Relaxed structures: Ta2RuPt

Films of Ta2RuPt with (001) faces were cut to different thicknesses. Each has the bulk's composition, and bare surfaces. Indices refer to the conventional cell of the ordered crystal (C2/m). The in-plane lattice was held at the bulk's, and all atoms relaxed.

Ta2RuPt (C2/m), relaxed in PBEsol:
{"group": "C2/m", "cell": {"a": 9.222, "b": 5.686, "c": 4.825, "beta": 91.77}, "sites": [["Pt", "4i", 0.1243, 0.5, 0.8204], ["Ru", "4i", 0.1193, 0, 0.7874], ["Ta", "8j", 0.1281, 0.2476, 0.3]]}

The (001) surface of Ta2RuPt (C2/m), 4.8 Å film, relaxed in r2SCAN:
8
Lattice="5.4607 -0.0086 0 -2.4678 4.8713 0 0 0 15.9011" pbc="T T F"
Pt 2.293 1.941 6.531
Ru -1.618 4.348 6.715
Ta -0.427 1.914 7.01
Ta 1.092 4.382 7.01
Ta 1.617 0.656 8.891
Ta 3.136 3.124 8.891
Ru 4.326 0.69 9.186
Pt 0.415 3.097 9.37

The (001) surface of Ta2RuPt (C2/m), 4.8 Å film, relaxed in PBEsol:
8
Lattice="5.4167 0.0046 0 -2.4362 4.8379 0 0 0 15.9011" pbc="T T F"
Pt 2.297 1.925 6.528
Ru -1.588 4.316 6.674
Ta -0.409 1.896 7.03
Ta 1.103 4.353 7.03
Ta 1.596 0.663 8.871
Ta 3.108 3.119 8.871
Ru 4.287 0.7 9.227
Pt 0.402 3.091 9.373

The (001) surface of Ta2RuPt (C2/m), 9.7 Å film, relaxed in r2SCAN:
16
Lattice="5.4607 -0.0086 0 -2.4678 4.8713 0 0 0 20.7287" pbc="T T F"
Ta -0.288 1.828 6.68
Ta 1.231 4.297 6.68
Pt 2.457 1.84 6.977
Ru -1.536 4.298 7.04
Pt 0.499 3.045 8.932
Ru 4.435 0.623 9.039
Ta 1.678 0.619 9.287
Ta 3.196 3.086 9.287
Ta -0.63 2.039 11.442
Ta 0.889 4.506 11.442
Ru -1.869 4.503 11.69
Pt 2.067 2.08 11.796
Ru 4.102 0.828 13.688
Pt 0.11 3.285 13.752
Ta 1.335 0.829 14.049
Ta 2.855 3.298 14.049

The (001) surface of Ta2RuPt (C2/m), 9.7 Å film, relaxed in PBEsol:
16
Lattice="5.4167 0.0046 0 -2.4362 4.8379 0 0 0 20.7287" pbc="T T F"
Ta -0.314 1.836 6.673
Ta 1.2 4.296 6.673
Pt 2.407 1.857 6.996
Ru -1.539 4.285 7.044
Pt 0.469 3.05 8.911
Ru 4.385 0.64 9.024
Ta 1.645 0.637 9.31
Ta 3.153 3.087 9.31
Ta -0.595 2.016 11.419
Ta 0.913 4.466 11.419
Ru -1.827 4.463 11.704
Pt 2.089 2.053 11.818
Ru 4.097 0.817 13.684
Pt 0.151 3.246 13.733
Ta 1.358 0.806 14.056
Ta 2.873 3.266 14.056

The (001) surface of Ta2RuPt (C2/m), 14.5 Å film, relaxed in r2SCAN:
24
Lattice="5.4607 -0.0086 0 -2.4678 4.8713 0 0 0 25.5564" pbc="T T F"
Ta -0.286 1.824 6.653
Ta 1.236 4.297 6.653
Pt 2.461 1.838 6.984
Ru -1.529 4.293 7.041
Pt 0.492 3.05 8.882
Ru 4.456 0.61 9.001
Ta 1.682 0.617 9.317
Ta 3.199 3.083 9.317
Ta -0.508 1.976 11.385
Ta 1 4.426 11.385
Ru -1.788 4.453 11.698
Pt 2.223 1.984 11.881
Pt 0.201 3.229 13.675
Ru 4.212 0.76 13.858
Ta 1.424 0.786 14.172
Ta 2.933 3.237 14.172
Ta -0.775 2.129 16.24
Ta 0.743 4.595 16.24
Ru -2.031 4.603 16.555
Pt 1.933 2.163 16.674
Ru 3.953 0.919 18.516
Pt -0.036 3.375 18.572
Ta 1.189 0.916 18.904
Ta 2.71 3.389 18.904

The (001) surface of Ta2RuPt (C2/m), 14.5 Å film, relaxed in PBEsol:
24
Lattice="5.4167 0.0046 0 -2.4362 4.8379 0 0 0 25.5564" pbc="T T F"
Ta -0.355 1.859 6.651
Ta 1.161 4.322 6.651
Pt 2.368 1.881 7.004
Ru -1.573 4.306 7.044
Pt 0.429 3.074 8.873
Ru 4.358 0.656 8.982
Ta 1.612 0.656 9.345
Ta 3.121 3.108 9.345
Ta -0.514 1.974 11.363
Ta 0.986 4.412 11.363
Ru -1.772 4.429 11.723
Pt 2.202 1.983 11.898
Pt 0.215 3.206 13.659
Ru 4.189 0.76 13.834
Ta 1.431 0.777 14.193
Ta 2.932 3.215 14.193
Ta -0.704 2.082 16.211
Ta 0.805 4.533 16.211
Ru -1.941 4.533 16.575
Pt 1.988 2.115 16.683
Ru 3.99 0.883 18.512
Pt 0.05 3.308 18.553
Ta 1.256 0.867 18.905
Ta 2.772 3.33 18.905
